Relaxed structures: CSi5

One point defect at a time was put into CSi5: Si vacancy (site 1 of 5); Si vacancy (site 2 of 5); Si vacancy (site 5 of 5). The perfect cell has 24 atoms. Its lattice was held, and the atoms relaxed.

CSi5 (P3m1), relaxed in rev-vdW-DF2 (CP2K):
{"group": "P3m1", "cell": {"a": 3.612, "c": 8.984}, "sites": [["C", "1c", "2/3", "1/3", 0.4111], ["Si", "1a", 0, 0, 0.0962], ["Si", "1a", 0, 0, 0.8353], ["Si", "1b", "1/3", "2/3", 0.4744], ["Si", "1b", "1/3", "2/3", 0.7357], ["Si", "1c", "2/3", "1/3", 0.1973]]}

A neutral Si vacancy (site 1 of 5) in CSi5 (P3m1), 24-atom cell, relaxed in PBEsol (GPAW):
{"group": "P3m1", "cell": {"a": 7.148, "c": 9.012}, "sites": [["C", "1c", "2/3", "1/3", 0.4086], ["C", "3d", 0.1647, 0.3293, 0.418], ["Si", "1a", 0, 0, 0.0935], ["Si", "1a", 0, 0, 0.8312], ["Si", "1b", "1/3", "2/3", 0.4938], ["Si", "1c", "2/3", "1/3", 0.1953], ["Si", "3d", 0.0031, 0.5015, 0.0846], ["Si", "3d", 0.0694, 0.5347, 0.8226], ["Si", "3d", 0.1689, 0.3378, 0.2054], ["Si", "3d", 0.3309, 0.1654, 0.4773], ["Si", "3d", 0.3454, 0.1727, 0.7405]]}

A neutral Si vacancy (site 1 of 5) in CSi5 (P3m1), 24-atom cell, relaxed in rev-vdW-DF2 (CP2K):
{"group": "P3m1", "cell": {"a": 7.224, "c": 8.984}, "sites": [["C", "1b", "1/3", "2/3", 0.408], ["C", "3d", 0.3409, 0.1705, 0.4151], ["Si", "1a", 0, 0, 0.4911], ["Si", "1b", "1/3", "2/3", 0.1945], ["Si", "1c", "2/3", "1/3", 0.0951], ["Si", "1c", "2/3", "1/3", 0.8327], ["Si", "3d", 0.005, 0.5025, 0.7391], ["Si", "3d", 0.1457, 0.2915, 0.827], ["Si", "3d", 0.1656, 0.3312, 0.0898], ["Si", "3d", 0.3313, 0.1656, 0.2013], ["Si", "3d", 0.5024, 0.0047, 0.4763]]}

A neutral Si vacancy (site 2 of 5) in CSi5 (P3m1), 24-atom cell, relaxed in PBEsol (GPAW):
{"group": "P3m1", "cell": {"a": 7.148, "c": 9.012}, "sites": [["C", "1c", "2/3", "1/3", 0.4207], ["C", "3d", 0.1653, 0.3307, 0.4111], ["Si", "1a", 0, 0, 0.053], ["Si", "1b", "1/3", "2/3", 0.4721], ["Si", "1b", "1/3", "2/3", 0.7364], ["Si", "1c", "2/3", "1/3", 0.2076], ["Si", "3d", 0.0029, 0.5014, 0.0918], ["Si", "3d", 0.1572, 0.3144, 0.199], ["Si", "3d", 0.2627, 0.1313, 0.7442], ["Si", "3d", 0.3283, 0.1642, 0.4814], ["Si", "3d", 0.5061, 0.0123, 0.8305]]}

A neutral Si vacancy (site 2 of 5) in CSi5 (P3m1), 24-atom cell, relaxed in rev-vdW-DF2 (CP2K):
{"group": "P3m1", "cell": {"a": 7.224, "c": 8.984}, "sites": [["C", "1c", "2/3", "1/3", 0.4157], ["C", "3d", 0.1648, 0.3296, 0.4105], ["Si", "1a", 0, 0, 0.0612], ["Si", "1b", "1/3", "2/3", 0.4739], ["Si", "1b", "1/3", "2/3", 0.7378], ["Si", "1c", "2/3", "1/3", 0.2021], ["Si", "3d", 0.0034, 0.5017, 0.0943], ["Si", "3d", 0.159, 0.318, 0.197], ["Si", "3d", 0.2833, 0.1416, 0.7438], ["Si", "3d", 0.3289, 0.1644, 0.4799], ["Si", "3d", 0.5029, 0.0059, 0.8322]]}

A neutral Si vacancy (site 5 of 5) in CSi5 (P3m1), 24-atom cell, relaxed in PBEsol (GPAW) (doubtful: the result may have an error that comes from the set-up or the analysis):
{"group": "P3m1", "cell": {"a": 7.148, "c": 9.012}, "sites": [["C", "1a", 0, 0, 0.4326], ["C", "3d", 0.5038, 0.0076, 0.407], ["Si", "1b", "1/3", "2/3", 0.0963], ["Si", "1b", "1/3", "2/3", 0.8378], ["Si", "1c", "2/3", "1/3", 0.4713], ["Si", "1c", "2/3", "1/3", 0.7378], ["Si", "3d", 0.1602, 0.3204, 0.465], ["Si", "3d", 0.1658, 0.3315, 0.7271], ["Si", "3d", 0.2632, 0.1316, 0.1036], ["Si", "3d", 0.329, 0.1645, 0.8437], ["Si", "3d", 0.5056, 0.0111, 0.1947]]}

A neutral Si vacancy (site 5 of 5) in CSi5 (P3m1), 24-atom cell, relaxed in rev-vdW-DF2 (CP2K) (doubtful: the result may have an error that comes from the set-up or the analysis):
{"group": "P3m1", "cell": {"a": 7.224, "c": 8.984}, "sites": [["C", "1a", 0, 0, 0.4378], ["C", "3d", 0.5039, 0.0078, 0.4077], ["Si", "1b", "1/3", "2/3", 0.097], ["Si", "1b", "1/3", "2/3", 0.8362], ["Si", "1c", "2/3", "1/3", 0.4717], ["Si", "1c", "2/3", "1/3", 0.7364], ["Si", "3d", 0.1605, 0.321, 0.4693], ["Si", "3d", 0.1666, 0.3333, 0.732], ["Si", "3d", 0.2955, 0.1478, 0.0988], ["Si", "3d", 0.3313, 0.1657, 0.8375], ["Si", "3d", 0.5018, 0.0036, 0.1949]]}
